Relaxed structures: Ga3Al3P4As2

In Ga3Al3P4As2, every P atom was replaced by N or Sb. Each began in the structure of Ga3Al3P4As2, and the atoms and the lattice relaxed within its symmetry.

Ga3Al3P4As2 (Pmm2), relaxed in r2SCAN (VASP):
{"group": "Pmm2", "cell": {"a": 3.913, "b": 3.913, "c": 16.579}, "sites": [["Al", "1d", 0.5, 0.5, 0.1685], ["Al", "1d", 0.5, 0.5, 0.5059], ["Al", "1d", 0.5, 0.5, 0.8314], ["As", "1b", 0, 0.5, 0.0814], ["As", "1b", 0, 0.5, 0.4188], ["Ga", "1a", 0, 0, 0.3315], ["Ga", "1a", 0, 0, 0.6687], ["Ga", "1a", 0, 0, 0.9941], ["P", "1b", 0, 0.5, 0.7503], ["P", "1c", 0.5, 0, 0.2498], ["P", "1c", 0.5, 0, 0.587], ["P", "1c", 0.5, 0, 0.9125]]}

Ga3Al3P4As2 (Pmm2), relaxed in PBEsol (Quantum ESPRESSO):
{"group": "Pmm2", "cell": {"a": 3.908, "b": 3.909, "c": 16.56}, "sites": [["Al", "1d", 0.5, 0.5, 0.1685], ["Al", "1d", 0.5, 0.5, 0.506], ["Al", "1d", 0.5, 0.5, 0.8314], ["As", "1b", 0, 0.5, 0.0812], ["As", "1b", 0, 0.5, 0.4187], ["Ga", "1a", 0, 0, 0.3314], ["Ga", "1a", 0, 0, 0.6689], ["Ga", "1a", 0, 0, 0.9939], ["P", "1b", 0, 0.5, 0.7501], ["P", "1c", 0.5, 0, 0.2499], ["P", "1c", 0.5, 0, 0.5874], ["P", "1c", 0.5, 0, 0.9126]]}

Ga3Al3P4As2 (Pmm2), relaxed in LDA (VASP):
{"group": "Pmm2", "cell": {"a": 3.882, "b": 3.884, "c": 16.453}, "sites": [["Al", "1d", 0.5, 0.5, 0.1686], ["Al", "1d", 0.5, 0.5, 0.506], ["Al", "1d", 0.5, 0.5, 0.8314], ["As", "1b", 0, 0.5, 0.0809], ["As", "1b", 0, 0.5, 0.4184], ["Ga", "1a", 0, 0, 0.3314], ["Ga", "1a", 0, 0, 0.6689], ["Ga", "1a", 0, 0, 0.9939], ["P", "1b", 0, 0.5, 0.7499], ["P", "1c", 0.5, 0, 0.2502], ["P", "1c", 0.5, 0, 0.5876], ["P", "1c", 0.5, 0, 0.9129]]}

Ga3Al3P4As2 (Pmm2), relaxed in BLYP (SIESTA):
{"group": "Pmm2", "cell": {"a": 4.028, "b": 4.032, "c": 17.076}, "sites": [["Al", "1d", 0.5, 0.5, 0.1686], ["Al", "1d", 0.5, 0.5, 0.494], ["Al", "1d", 0.5, 0.5, 0.8315], ["As", "1c", 0.5, 0, 0.5804], ["As", "1c", 0.5, 0, 0.9179], ["Ga", "1a", 0, 0, 0.006], ["Ga", "1a", 0, 0, 0.3311], ["Ga", "1a", 0, 0, 0.6685], ["P", "1b", 0, 0.5, 0.0884], ["P", "1b", 0, 0.5, 0.4137], ["P", "1b", 0, 0.5, 0.7511], ["P", "1c", 0.5, 0, 0.2488]]}

Ga3Al3N4As2 (Pmm2), relaxed in PBEsol (Quantum ESPRESSO):
{"group": "Pmm2", "cell": {"a": 3.39, "b": 3.441, "c": 14.516}, "sites": [["Al", "1d", 0.5, 0.5, 0.1808], ["Al", "1d", 0.5, 0.5, 0.4552], ["Al", "1d", 0.5, 0.5, 0.8184], ["As", "1c", 0.5, 0, 0.5673], ["As", "1c", 0.5, 0, 0.9317], ["Ga", "1a", 0, 0, 0.0445], ["Ga", "1a", 0, 0, 0.3167], ["Ga", "1a", 0, 0, 0.6802], ["N", "1b", 0, 0.5, 0.1175], ["N", "1b", 0, 0.5, 0.3892], ["N", "1b", 0, 0.5, 0.7535], ["N", "1c", 0.5, 0, 0.2449]]}

Ga3Al3N4As2 (Pmm2), relaxed in BLYP (SIESTA):
{"group": "Pmm2", "cell": {"a": 3.471, "b": 3.569, "c": 14.882}, "sites": [["Al", "1d", 0.5, 0.5, 0.1802], ["Al", "1d", 0.5, 0.5, 0.4577], ["Al", "1d", 0.5, 0.5, 0.8206], ["As", "1c", 0.5, 0, 0.5662], ["As", "1c", 0.5, 0, 0.9297], ["Ga", "1a", 0, 0, 0.0422], ["Ga", "1a", 0, 0, 0.3168], ["Ga", "1a", 0, 0, 0.6785], ["N", "1b", 0, 0.5, 0.1178], ["N", "1b", 0, 0.5, 0.3914], ["N", "1b", 0, 0.5, 0.7551], ["N", "1c", 0.5, 0, 0.2437]]}

Ga3Al3Sb4As2 (Pmm2), relaxed in PBEsol (Quantum ESPRESSO):
{"group": "Pmm2", "cell": {"a": 4.235, "b": 4.238, "c": 17.892}, "sites": [["Al", "1d", 0.5, 0.5, 0.1627], ["Al", "1d", 0.5, 0.5, 0.4877], ["Al", "1d", 0.5, 0.5, 0.8372], ["As", "1b", 0, 0.5, 0.088], ["As", "1b", 0, 0.5, 0.413], ["Ga", "1a", 0, 0, 0.0121], ["Ga", "1a", 0, 0, 0.3371], ["Ga", "1a", 0, 0, 0.6622], ["Sb", "1b", 0, 0.5, 0.7491], ["Sb", "1c", 0.5, 0, 0.2504], ["Sb", "1c", 0.5, 0, 0.5755], ["Sb", "1c", 0.5, 0, 0.9251]]}

Ga3Al3Sb4As2 (Pmm2), relaxed in LDA (VASP):
{"group": "Pmm2", "cell": {"a": 4.208, "b": 4.208, "c": 17.772}, "sites": [["Al", "1d", 0.5, 0.5, 0.1629], ["Al", "1d", 0.5, 0.5, 0.5125], ["Al", "1d", 0.5, 0.5, 0.8374], ["As", "1c", 0.5, 0, 0.5872], ["As", "1c", 0.5, 0, 0.9123], ["Ga", "1a", 0, 0, 0.3379], ["Ga", "1a", 0, 0, 0.6628], ["Ga", "1a", 0, 0, 0.9879], ["Sb", "1b", 0, 0.5, 0.0744], ["Sb", "1b", 0, 0.5, 0.4242], ["Sb", "1b", 0, 0.5, 0.7492], ["Sb", "1c", 0.5, 0, 0.2513]]}

Ga3Al3Sb4As2 (Pmm2), relaxed in BLYP (SIESTA):
{"group": "Pmm2", "cell": {"a": 4.384, "b": 4.402, "c": 18.576}, "sites": [["Al", "1d", 0.5, 0.5, 0.1632], ["Al", "1d", 0.5, 0.5, 0.4885], ["Al", "1d", 0.5, 0.5, 0.8371], ["As", "1b", 0, 0.5, 0.0885], ["As", "1b", 0, 0.5, 0.414], ["Ga", "1a", 0, 0, 0.0114], ["Ga", "1a", 0, 0, 0.3367], ["Ga", "1a", 0, 0, 0.6624], ["Sb", "1b", 0, 0.5, 0.7498], ["Sb", "1c", 0.5, 0, 0.2495], ["Sb", "1c", 0.5, 0, 0.5751], ["Sb", "1c", 0.5, 0, 0.9238]]}
